Tb5Ni2In4 (Pbam)

The starting structure is Materials Project mp-1191784.

Method
VASP relaxed the atoms and the lattice in PBE, with PBE PAW potentials (Ni_pv, In_d, Tb_3), a 520 eV cutoff, Gaussian smearing of 0.1 eV and 3×2×7 k-points along the computed cell's own vectors. The spins are collinear and spin–orbit coupling is left out, so no moment has an orbital part. An atom's moment is the part within a sphere round it, so the atoms' moments needn't add up to the cell's.

Computing times, on virtual CPUs of a shared Intel Xeon server
Method | k-points | Work | Runs | Total CPU time
PBE (VASP) | 3×2×7 | 1 cell of 22 atoms, relaxed | 5 | 13 h
A total includes any relaxation, mostly from another method's geometry, and further runs for band edges, spin states, other properties or references, whose cells and meshes can differ.

The 4f electrons of Tb are frozen in the core, as in Tb³⁺, so no computed moment includes theirs. By Hund's rules the free ion has 9 μB, from spin and orbit together, and a crystal's field can lower that. The PBE formation energy is against the pure elements, each relaxed by the same method, and has no fitted corrections. In a test on known compounds, such values lay typically 0.05 eV per atom from measured enthalpies, and over 0.18 in one case of ten. It doesn't show whether the crystal is stable against other compounds.

Structure
The crystal is orthorhombic (Pbam). Its 22-atom cell in JSON:
{"lattice_angstrom": [[8.03, 0.0, 0.0], [0.0, 18.0015, 0.0], [0.0, 0.0, 3.6112]], "species": ["Ni", "Ni", "Ni", "Ni", "In", "In", "In", "In", "In", "In", "In", "In", "Tb", "Tb", "Tb", "Tb", "Tb", "Tb", "Tb", "Tb", "Tb", "Tb"], "fractional": [[0.5211, 0.1955, 0.5], [0.4789, 0.8045, 0.5], [0.9789, 0.6955, 0.5], [0.0211, 0.3045, 0.5], [0.707, 0.9302, 0.5], [0.293, 0.0698, 0.5], [0.793, 0.4302, 0.5], [0.207, 0.5698, 0.5], [0.5713, 0.6517, 0.5], [0.4287, 0.3483, 0.5], [0.9287, 0.1517, 0.5], [0.0713, 0.8483, 0.5], [0.5, 0.5, 0.0], [0.0, 0.0, 0.0], [0.7448, 0.2776, 0.0], [0.2552, 0.7224, 0.0], [0.7552, 0.7776, 0.0], [0.2448, 0.2224, 0.0], [0.6162, 0.088, 0.0], [0.3838, 0.912, 0.0], [0.8838, 0.588, 0.0], [0.1162, 0.412, 0.0]]}

Spin moments in μB, without the 4f electrons of Tb, in the same order of atoms:
PBE: 0.00 0.00 0.00 0.00 0.00 0.00 0.00 0.00 0.00 0.00 0.00 0.00 0.00 0.00 0.00 0.00 0.00 0.00 0.00 0.00 0.00 0.00

Results
Property | Method and value
Net spin moment of the 22-atom cell, without the 4f electrons of Tb | PBE gives 0.00 μB
Formation energy | PBE gives −0.530 eV/atom
Volume | PBE gives 23.73 Å³ per atom

In PBE the state given has no atom with a moment of 0.1 μB or more, and no gap or one of under 0.1 eV. Its spins started with sizes of 1.5 μB on Ni. The crystal was first relaxed from a start with parallel spins, and two other patterns of signs were then tried at that geometry. Both ended with much the same moments as the first. An order that wasn't tried may lie lower. The relaxation kept the symmetry of the atoms and their starting spins. Any distortions of under 0.02 Å were then averaged out.

Experiment
The measured ordered moment of Tb is 8.5 μB at 2 K (Ritter et al., 2015; it includes the orbital moment).